CoNiAl (Cm)

The starting structure is that of Al (Fm-3m), with 1/3 of the Al replaced by Co and 1/3 of the Al replaced by Ni in one ordered arrangement.

The geometry is from PBE (VASP, 450 eV cutoff) under symmetry constraints. Values from the machine-learned potential PET-OMat-S follow a separate relaxation.

Computing times, on virtual CPUs of a shared server
Method | k-points | One run
PBE (VASP) | 14×10×14 | 4.5 min on 16 CPUs
PET-OMat-S | n/a | under 1 s on 1 CPU
One run is the wall time to compute the 6-atom cell from scratch, at fixed geometry with those k-points, plus any analysis of its bands, orbitals and charges, which differs between methods.

The density of states is a broadened average over interpolated bands, and can be 20% or more from the value at the Fermi level itself. Bulk CoNiAl was computed with parallel spins. At its relaxed geometry under PBE, one antiparallel start ends within 15 meV per magnetic atom, so the true order is left open. The k-mesh alone can make changes of about 3% in the density of states, so its trend here is hardly resolved.

Property | PBE | PET-OMat-S
Formation energy (eV/atom) | −0.301 | −0.302
Spin moment per atom (μB) | 0.25 | n/a
Volume per atom (Å³) | 11.64 | 11.59
Bulk modulus (GPa) | n/a | 167
Density of states at E_F (states/eV per atom) | 0.91 | n/a

It has no band gap in PBE, and the states at the Fermi level are mainly Co d and Ni d. The force field EAM has no result, as it relaxes the parent to another structure.

At 0 K, PET-OMat-S finds no imaginary vibration in a supercell of 48 atoms.

The crystal is monoclinic, Cm (No. 8), with a = 12.355 Å, b = 2.784 Å, c = 4.071 Å, β = 93.7°. Its sites are Al 2a (0.0084, 0, 0.918), 2a (0.3244, 0, 0.088); Co 2a (0.5037, 0, 0.416), 2a (0.6664, 0, 0.995); Ni 2a (0.8315, 0, 0.587), 2a (0.1657, 0, 0.496).